Crystal record: BaVOF4 (Fdd2)

The starting structure is Materials Project mp-556379.

Method
VASP relaxed the atoms and the lattice in PBE+U, with PBE PAW potentials (O, F, V_pv, Ba_sv_GW), a 520 eV cutoff, Gaussian smearing of 0.05 eV, U = 3.25 eV on V d and 4×4×4 k-points along the computed cell's own vectors. r2SCAN was run once at that geometry, with no U, from the same starting spins. The spins are collinear and spin–orbit coupling is left out, so no moment has an orbital part. An atom's moment is the part within a sphere round it, so the atoms' moments needn't add up to the cell's. In a test, such moments on V to Ni lay typically 0.2 to 0.4 μB from measured ordered moments. In a test, a search of spin orders like the one below ended with antiparallel spins for three in four known antiferromagnets, and with parallel ones for seven in eight ferromagnets.

Computing times, on virtual CPUs of a shared server
Method | k-points | Work | Runs | Total CPU time
PBE+U (VASP) | 4×4×4 | 1 cell of 28 atoms, relaxed | 4 | 5.5 h
r2SCAN (VASP) | 4×4×4 | 1 cell of 28 atoms, fixed geometry | 1 | 2.7 h
A total includes any relaxation, mostly from another method's geometry, and further runs for band edges, spin states, other properties or references, whose cells and meshes can differ.

The PBE+U formation energy is against the pure elements, each relaxed by the same method but with no U on V. It includes the fitted corrections of Wang et al. (2021) that the Materials Project uses: −0.687 eV for each O, −0.462 eV for each F and −1.700 eV for each V. In a test on known compounds, such values lay typically 0.05 eV per atom from measured enthalpies, and over 0.18 in one case of ten. It doesn't show whether the crystal is stable against other compounds.

Structure
The crystal is orthorhombic (Fdd2). Its 28-atom cell in extended XYZ format, in Å:
28
Lattice="4.0069 0 3.7522 4.0069 0 -3.7522 0 14.059 3.7522" pbc="T T T"
O 3.292 12.714 3.22
O 4.722 1.345 -0.532
O 5.296 8.374 1.344
O 6.725 5.685 1.344
F 4.66 6.21 -0.643
F 4.107 10.793 0.626
F 1.313 5.608 0.597
F 5.357 13.239 1.233
F 2.694 8.451 0.597
F 6.663 0.82 1.233
F 4.698 12.638 6.226
F 4.651 10.174 3.402
F 3.316 1.421 2.473
F 3.363 3.885 -0.35
F 2.103 10.295 2.503
F 2.647 10.915 5.278
F 1.904 3.764 2.503
F 3.907 3.266 4.379
F 5.366 3.144 1.526
F 3.354 7.849 3.109
V 4.046 4.847 -1.891
V 6.05 2.182 -0.015
V 3.968 9.211 1.861
V 1.964 11.877 3.737
Ba 6.011 12.525 3.726
Ba 2.003 1.534 -0.026
Ba 4.006 5.496 1.85
Ba 4.008 8.563 5.602

Spin moments in μB, in the same order of atoms:
PBE+U: −0.11 −0.11 −0.11 −0.11 0.00 0.00 0.01 0.00 0.01 0.00 0.01 0.01 0.01 0.01 0.00 0.01 0.00 0.00 0.01 0.00 1.07 1.07 1.07 1.07 0.00 0.00 0.00 0.00
r2SCAN: −0.14 −0.14 −0.14 −0.14 0.01 0.01 0.01 0.01 0.01 0.01 0.01 0.01 0.01 0.01 0.01 0.01 0.01 0.01 0.01 0.01 1.06 1.06 1.06 1.06 0.00 0.00 0.00 0.00

Results
Property | Method and value
Net spin moment of the 28-atom cell | PBE+U gives 4.00 μB, r2SCAN gives 4.00 μB
Formation energy | PBE+U gives −3.476 eV/atom
Volume | PBE+U gives 15.10 Å³ per atom

In PBE+U the state given has parallel spins, and a gap at the computed k-points. Its spins started with sizes of 3 μB on V. The crystal was first relaxed from a start with parallel spins, and two other patterns of signs were then tried at that geometry. The first state is the one given. The nearest other had antiparallel spins that cancel, and lay within 1 meV per atom of V of it, above or below. So small a difference leaves the true order open. The relaxation kept the symmetry of the atoms and their starting spins. Any distortions of under 0.02 Å were then averaged out.

Experiment
The measured lattice constant a is 7.92 Å (Crystallography Open Database entry 1000358, 1993), while PBE+U gives 8.014 Å. The measured lattice constant b is 27.608 Å (Crystallography Open Database entry 1000358, 1993), while PBE+U gives 28.118 Å. The measured lattice constant c is 7.375 Å (Crystallography Open Database entry 1000358, 1993), while PBE+U gives 7.504 Å.